Cubic MoRu2Cu from first principles

MoRu2Cu was derived from MoRu2Al (Fm-3m; itself made from NbRu2Al by substitution) by replacing Al by Cu.

Structure relaxed by PBEsol in the program VASP. Relaxed separately: the machine-learned potential PET-OMat-S.

Computing times, on virtual CPUs of a shared server
Method | k-points | One run
PBEsol (VASP) | 11×11×11 | 43 s on 1 CPU
PET-OMat-S | n/a | under 1 s on 1 CPU
One run is the wall time to compute the 4-atom cell from scratch, at fixed geometry with those k-points, plus any analysis of its bands, orbitals and charges, which differs between methods.

A machine-learned potential finds that this structure, once disturbed, distorts and gains at least 61 meV per atom. The plasma energy is the unscreened one, from the bands' slopes on the Fermi surface, which was sampled on a fine grid of its own, and not on the k-mesh. It is not the plasmon's energy, which is shifted by transitions between bands. Among metals that have been measured, Drude fits to optical data mostly come within 10% of such values for simple and noble metals. They are up to about 40% lower for transition metals and their compounds, and lower still for strongly correlated ones. The product ρλ of resistivity and mean free path follows from the Fermi surface alone, which was sampled on a fine grid of its own, and not on the k-mesh. It assumes one mean free path λ for all electrons, and gives neither ρ nor λ by itself. The smaller it is, the less resistivity a thin film's or wire's surfaces add. As a guide to real films it is rough: among metals that have been measured, fits to resistivity against thickness match it for some, and are larger for most, at times tenfold.

Property | PBEsol | PET-OMat-S
Formation energy (eV/atom) | 0.160 | 0.145
Volume per atom (Å³) | 13.50 | 13.92
Drude plasma energy (mean over directions), in eV | 5.45 | n/a
Resistivity times mean free path, ρλ (mean over directions), in 10⁻¹⁶ Ω m² | 6.38 | n/a

It has no band gap in PBEsol, and the states at the Fermi level are mainly Ru d.

At 0 K, PBEsol finds no imaginary vibration at the zone centre, though PET-OMat-S finds it unstable, with imaginary vibration in a supercell of 32 atoms (down to 81i cm⁻¹). In PBEsol it is unstable against its elements.

{"space_group": "Fm-3m (No. 225)", "abc_angstrom": [5.999, 5.999, 5.999], "angles": [90, 90, 90], "sites": [["Cu", "4a", 0, 0, 0], ["Mo", "4b", 0, 0, 0.5], ["Ru", "8c", 0.25, 0.25, 0.25]]}